Relaxed structures: Zr3Co2PdAl3

In Zr3Co2PdAl3, every Co atom was replaced by Rh or Ir. Each began in the structure of Zr3Co2PdAl3, and the atoms and the lattice relaxed within its symmetry.

Zr3Co2PdAl3 (P-62m), relaxed in PBEsol (VASP):
{"group": "P-62m", "cell": {"a": 6.93, "c": 3.465}, "sites": [["Al", "3g", 0, 0.7373, 0.5], ["Co", "2d", "1/3", "2/3", 0.5], ["Pd", "1a", 0, 0, 0], ["Zr", "3f", 0, 0.4156, 0]]}

Zr3Co2PdAl3 (P-62m), relaxed in r2SCAN-L (VASP):
{"group": "P-62m", "cell": {"a": 6.979, "c": 3.483}, "sites": [["Al", "3g", 0, 0.7367, 0.5], ["Co", "2d", "1/3", "2/3", 0.5], ["Pd", "1a", 0, 0, 0], ["Zr", "3f", 0, 0.4153, 0]]}

Zr3Rh2PdAl3 (P-62m), relaxed in r2SCAN (VASP):
{"group": "P-62m", "cell": {"a": 7.139, "c": 3.533}, "sites": [["Al", "3g", 0, 0.7429, 0.5], ["Pd", "1a", 0, 0, 0], ["Rh", "2d", "1/3", "2/3", 0.5], ["Zr", "3f", 0, 0.4114, 0]]}

Zr3Rh2PdAl3 (P-62m), relaxed in PBEsol (VASP):
{"group": "P-62m", "cell": {"a": 7.106, "c": 3.503}, "sites": [["Al", "3g", 0, 0.741, 0.5], ["Pd", "1a", 0, 0, 0], ["Rh", "2d", "1/3", "2/3", 0.5], ["Zr", "3f", 0, 0.4099, 0]]}

Zr3Rh2PdAl3 (P-62m), relaxed in r2SCAN-L (VASP):
{"group": "P-62m", "cell": {"a": 7.17, "c": 3.519}, "sites": [["Al", "3g", 0, 0.7405, 0.5], ["Pd", "1a", 0, 0, 0], ["Rh", "2d", "1/3", "2/3", 0.5], ["Zr", "3f", 0, 0.4092, 0]]}

Zr3Ir2PdAl3 (P-62m), relaxed in r2SCAN (VASP):
{"group": "P-62m", "cell": {"a": 7.133, "c": 3.559}, "sites": [["Al", "3g", 0, 0.7427, 0.5], ["Ir", "2d", "1/3", "2/3", 0.5], ["Pd", "1a", 0, 0, 0], ["Zr", "3f", 0, 0.4109, 0]]}

Zr3Ir2PdAl3 (P-62m), relaxed in PBEsol (VASP):
{"group": "P-62m", "cell": {"a": 7.112, "c": 3.519}, "sites": [["Al", "3g", 0, 0.741, 0.5], ["Ir", "2d", "1/3", "2/3", 0.5], ["Pd", "1a", 0, 0, 0], ["Zr", "3f", 0, 0.4093, 0]]}

Zr3Ir2PdAl3 (P-62m), relaxed in r2SCAN-L (VASP):
{"group": "P-62m", "cell": {"a": 7.157, "c": 3.551}, "sites": [["Al", "3g", 0, 0.7407, 0.5], ["Ir", "2d", "1/3", "2/3", 0.5], ["Pd", "1a", 0, 0, 0], ["Zr", "3f", 0, 0.4092, 0]]}

Zr3Ir2PdAl3 (P-62m), held on the lattice of Zr3Co2PdAl3, relaxed in r2SCAN (VASP):
{"group": "P-62m", "cell": {"a": 6.974, "c": 3.479}, "sites": [["Al", "3g", 0, 0.7425, 0.5], ["Ir", "2d", "1/3", "2/3", 0.5], ["Pd", "1a", 0, 0, 0], ["Zr", "3f", 0, 0.4093, 0]]}

Zr3Ir2PdAl3 (P-62m), held on the lattice of Zr3Co2PdAl3, relaxed in PBEsol (VASP):
{"group": "P-62m", "cell": {"a": 6.93, "c": 3.465}, "sites": [["Al", "3g", 0, 0.7418, 0.5], ["Ir", "2d", "1/3", "2/3", 0.5], ["Pd", "1a", 0, 0, 0], ["Zr", "3f", 0, 0.4086, 0]]}

Zr3Ir2PdAl3 (P-62m), held on the lattice of Zr3Co2PdAl3, relaxed in r2SCAN-L (VASP):
{"group": "P-62m", "cell": {"a": 6.979, "c": 3.483}, "sites": [["Al", "3g", 0, 0.7416, 0.5], ["Ir", "2d", "1/3", "2/3", 0.5], ["Pd", "1a", 0, 0, 0], ["Zr", "3f", 0, 0.4084, 0]]}
